Relaxed structures: MgZn6O7

The amount of Fe in MgZn6O7 was varied, by putting it in place of one Zn atom (site 3 of 3) in cells of 28 and 14 atoms. In each cell the atoms and the lattice relaxed.

Fe substituting for Zn (site 3 of 3) in MgZn6O7 (I-4m2), 8.33% Fe, spin-polarized, relaxed in r2SCAN:
28
Lattice="3.2195 3.2196 0 3.2472 -3.2474 0 -1.6097 -1.6098 -15.8668" pbc="T T T"
Mg 0.014 -3.234 -15.864
Mg 0 0 -15.863
O 1.63 -3.24 -14.75
O 1.617 -0.007 -14.75
Zn 1.624 -1.624 -13.607
Zn 1.61 1.61 -13.609
O 0.006 -1.616 -12.47
O 3.241 -1.631 -12.47
Zn 0 0 -11.345
Zn 3.233 -0.014 -11.347
O 1.63 -3.234 -10.201
O 1.618 -0.013 -10.201
Zn 1.624 -1.624 -9.074
Zn 1.61 1.61 -9.097
O 3.252 -1.636 -7.932
O 3.215 1.609 -7.932
Zn 0 0 -6.799
Fe 3.233 -0.014 -6.801
O 1.611 0.005 -5.666
O 4.855 -0.033 -5.666
Zn 1.624 -1.624 -4.525
Zn 1.61 1.61 -4.503
O 3.234 -1.63 -3.397
O 3.233 1.602 -3.397
Zn 0 0 -2.253
Zn 3.233 -0.014 -2.251
O 1.616 -0.006 -1.117
O 4.85 -0.022 -1.117

Fe substituting for Zn (site 3 of 3) in MgZn6O7 (I-4m2), 8.33% Fe, spin-polarized, relaxed in PBEsol:
28
Lattice="3.2317 3.2316 0 3.2321 -3.2321 0 -1.6158 -1.6158 -15.8466" pbc="T T T"
Mg 0 -3.232 -15.844
Mg 0 0 -15.844
O 1.616 -3.232 -14.724
O 1.616 0 -14.724
Zn 1.616 -1.616 -13.586
Zn 1.616 1.616 -13.585
O 0 -1.617 -12.446
O 3.232 -1.615 -12.446
Zn 0 0 -11.328
Zn 3.232 0 -11.326
O 1.618 -3.232 -10.175
O 1.614 0 -10.175
Zn 1.616 -1.616 -9.069
Zn 1.616 1.616 -9.069
O 3.232 -1.601 -7.9
O 3.232 1.601 -7.9
Zn 0 0 -6.791
Fe 3.232 0 -6.793
O 1.631 0 -5.682
O 4.833 0 -5.682
Zn 1.616 -1.616 -4.515
Zn 1.616 1.616 -4.515
O 3.232 -1.618 -3.407
O 3.232 1.617 -3.407
Zn 0 0 -2.255
Zn 3.232 0 -2.257
O 1.617 0 -1.127
O 4.847 0 -1.127

Fe substituting for Zn (site 3 of 3) in MgZn6O7 (I-4m2), 16.7% Fe, spin-polarized, relaxed in r2SCAN:
14
Lattice="0 -3.2462 0 -3.2439 0 0 1.622 -1.6231 -15.8186" pbc="T T T"
Mg 0 -3.246 -15.813
O -1.622 -3.246 -14.705
Zn -1.622 -1.623 -13.57
O 0 -1.623 -12.436
Zn 0 -3.246 -11.321
O -1.622 -3.246 -10.174
Zn -1.622 -1.623 -9.075
O 0 -1.623 -7.909
Fe 0 -3.246 -6.782
O -1.622 -3.246 -5.643
Zn -1.622 -1.623 -4.485
O 0 -1.623 -3.38
Zn 0 -3.246 -2.237
O -1.622 -3.246 -1.11

Fe substituting for Zn (site 3 of 3) in MgZn6O7 (I-4m2), 16.7% Fe, spin-polarized, relaxed in PBEsol:
14
Lattice="0 -3.2283 0 -3.2283 0 0 1.6141 -1.6141 -15.8789" pbc="T T T"
Mg 0 -3.228 -15.876
O -1.614 -3.228 -14.755
Zn -1.614 -1.614 -13.614
O 0 -1.614 -12.472
Zn 0 -3.228 -11.352
O -1.614 -3.228 -10.194
Zn -1.614 -1.614 -9.088
O 0 -1.614 -7.911
Fe 0 -3.228 -6.806
O -1.614 -3.228 -5.696
Zn -1.614 -1.614 -4.524
O 0 -1.614 -3.416
Zn 0 -3.228 -2.258
O -1.614 -3.228 -1.131
